Relaxed structures: Cd5S4Se

In Cd5S4Se, every Cd atom was replaced by Mn, Zn or Hg. Each began in the structure of Cd5S4Se, and the atoms and the lattice relaxed within its symmetry.

Mn5S4Se (Cm), spin-polarized, not the ground state, relaxed in r2SCAN:
{"group": "Cm", "cell": {"a": 13.373, "b": 4.032, "c": 9.877, "beta": 119.58}, "sites": [["Mn", "2a", 0.1021, 0.5, 0.3983], ["Mn", "2a", 0.1971, 0, 0.7885], ["Mn", "2a", 0.3076, 0.5, 0.2129], ["Mn", "2a", 0.4018, 0, 0.6029], ["Mn", "2a", 0.4914, 0.5, 0.9978], ["S", "2a", 0.003, 0, 0.2528], ["S", "2a", 0.098, 0.5, 0.6437], ["S", "2a", 0.3028, 0.5, 0.4568], ["S", "2a", 0.3973, 0, 0.8478], ["Se", "2a", 0.1986, 0, 0.0486]]}

Mn5S4Se (Cm), spin-polarized, not the ground state, relaxed in PBEsol:
{"group": "Cm", "cell": {"a": 12.994, "b": 3.916, "c": 9.599, "beta": 119.53}, "sites": [["Mn", "2a", 0.009, 0, 0.0025], ["Mn", "2a", 0.0991, 0.5, 0.3982], ["Mn", "2a", 0.1907, 0, 0.7848], ["Mn", "2a", 0.3031, 0.5, 0.2134], ["Mn", "2a", 0.3981, 0, 0.6007], ["S", "2a", 0.1024, 0.5, 0.1523], ["S", "2a", 0.1979, 0, 0.5435], ["S", "2a", 0.4026, 0, 0.356], ["S", "2a", 0.4964, 0.5, 0.747], ["Se", "2a", 0.3008, 0.5, 0.9515]]}

Mn5S4Se (Cm), spin-polarized, not the ground state, relaxed in HSE06:
{"group": "Cm", "cell": {"a": 13.458, "b": 4.057, "c": 9.94, "beta": 119.56}, "sites": [["Mn", "2a", 0.0084, 0, 0.0021], ["Mn", "2a", 0.0982, 0.5, 0.3972], ["Mn", "2a", 0.1926, 0, 0.7874], ["Mn", "2a", 0.3028, 0.5, 0.2112], ["Mn", "2a", 0.3979, 0, 0.6017], ["S", "2a", 0.1027, 0.5, 0.1522], ["S", "2a", 0.1972, 0, 0.5434], ["S", "2a", 0.4019, 0, 0.3562], ["S", "2a", 0.4971, 0.5, 0.7472], ["Se", "2a", 0.3013, 0.5, 0.9513]]}

Zn5S4Se (Cm), relaxed in HSE06:
{"group": "Cm", "cell": {"a": 12.851, "b": 3.875, "c": 9.492, "beta": 119.52}, "sites": [["S", "2a", 0.0025, 0, 0.2525], ["S", "2a", 0.0983, 0.5, 0.6444], ["S", "2a", 0.3024, 0.5, 0.4558], ["S", "2a", 0.3976, 0, 0.8479], ["Se", "2a", 0.199, 0, 0.0491], ["Zn", "2a", 0.1017, 0.5, 0.3985], ["Zn", "2a", 0.1978, 0, 0.7896], ["Zn", "2a", 0.3068, 0.5, 0.2116], ["Zn", "2a", 0.4015, 0, 0.6023], ["Zn", "2a", 0.4923, 0.5, 0.9982]]}

Hg5S4Se (Cm), relaxed in HSE06:
{"group": "Cm", "cell": {"a": 14.011, "b": 4.223, "c": 10.347, "beta": 119.53}, "sites": [["Hg", "2a", 0.0074, 0, 0.0018], ["Hg", "2a", 0.0975, 0.5, 0.3965], ["Hg", "2a", 0.194, 0, 0.7891], ["Hg", "2a", 0.303, 0.5, 0.2096], ["Hg", "2a", 0.3977, 0, 0.6025], ["S", "2a", 0.1026, 0.5, 0.1519], ["S", "2a", 0.1972, 0, 0.5439], ["S", "2a", 0.4016, 0, 0.3559], ["S", "2a", 0.4977, 0.5, 0.7476], ["Se", "2a", 0.3013, 0.5, 0.9512]]}

Mn5S4Se (Cm), held on the lattice of Cd5S4Se, spin-polarized, relaxed in r2SCAN:
{"group": "Cm", "cell": {"a": 13.904, "b": 4.192, "c": 10.268, "beta": 119.55}, "sites": [["Mn", "2a", 0.0079, 0, 0.0019], ["Mn", "2a", 0.0987, 0.5, 0.398], ["Mn", "2a", 0.1928, 0, 0.788], ["Mn", "2a", 0.3022, 0.5, 0.2108], ["Mn", "2a", 0.3983, 0, 0.601], ["S", "2a", 0.1028, 0.5, 0.1525], ["S", "2a", 0.1975, 0, 0.5443], ["S", "2a", 0.4016, 0, 0.3556], ["S", "2a", 0.4975, 0.5, 0.7474], ["Se", "2a", 0.3008, 0.5, 0.9506]]}

Mn5S4Se (Cm), held on the lattice of Cd5S4Se, spin-polarized, relaxed in HSE06:
{"group": "Cm", "cell": {"a": 13.924, "b": 4.198, "c": 10.284, "beta": 119.53}, "sites": [["Mn", "2a", 0.0078, 0, 0.0018], ["Mn", "2a", 0.0986, 0.5, 0.3979], ["Mn", "2a", 0.193, 0, 0.7882], ["Mn", "2a", 0.3022, 0.5, 0.2106], ["Mn", "2a", 0.3982, 0, 0.6011], ["S", "2a", 0.1027, 0.5, 0.1524], ["S", "2a", 0.1975, 0, 0.5443], ["S", "2a", 0.4016, 0, 0.3556], ["S", "2a", 0.4975, 0.5, 0.7474], ["Se", "2a", 0.3009, 0.5, 0.9506]]}
